Relaxed structures: HfZr2GeO8

Hydrostatic pressure was applied to HfZr2GeO8. The atoms and the lattice relaxed at each pressure.

HfZr2GeO8 (P-4m2), at 2.5 GPa, relaxed in PBE (VASP):
{"group": "P-4m2", "cell": {"a": 3.536, "c": 10.636}, "sites": [["Ge", "1b", 0.5, 0.5, 0], ["Hf", "1c", 0.5, 0.5, 0.5], ["O", "2g", 0, 0.5, 0.1571], ["O", "2g", 0, 0.5, 0.4064], ["O", "2g", 0, 0.5, 0.6552], ["O", "2g", 0, 0.5, 0.9172], ["Zr", "2e", 0, 0, 0.2498]]}

HfZr2GeO8 (P-4m2), at 5 GPa, relaxed in PBE (VASP):
{"group": "P-4m2", "cell": {"a": 3.524, "c": 10.555}, "sites": [["Ge", "1b", 0.5, 0.5, 0], ["Hf", "1c", 0.5, 0.5, 0.5], ["O", "2g", 0, 0.5, 0.1556], ["O", "2g", 0, 0.5, 0.4051], ["O", "2g", 0, 0.5, 0.6541], ["O", "2g", 0, 0.5, 0.9163], ["Zr", "2e", 0, 0, 0.2495]]}

HfZr2GeO8 (P-4m2), at 10 GPa, relaxed in PBE (VASP):
{"group": "P-4m2", "cell": {"a": 3.501, "c": 10.418}, "sites": [["Ge", "1b", 0.5, 0.5, 0], ["Hf", "1c", 0.5, 0.5, 0.5], ["O", "2g", 0, 0.5, 0.153], ["O", "2g", 0, 0.5, 0.4029], ["O", "2g", 0, 0.5, 0.6523], ["O", "2g", 0, 0.5, 0.9148], ["Zr", "2e", 0, 0, 0.2491]]}
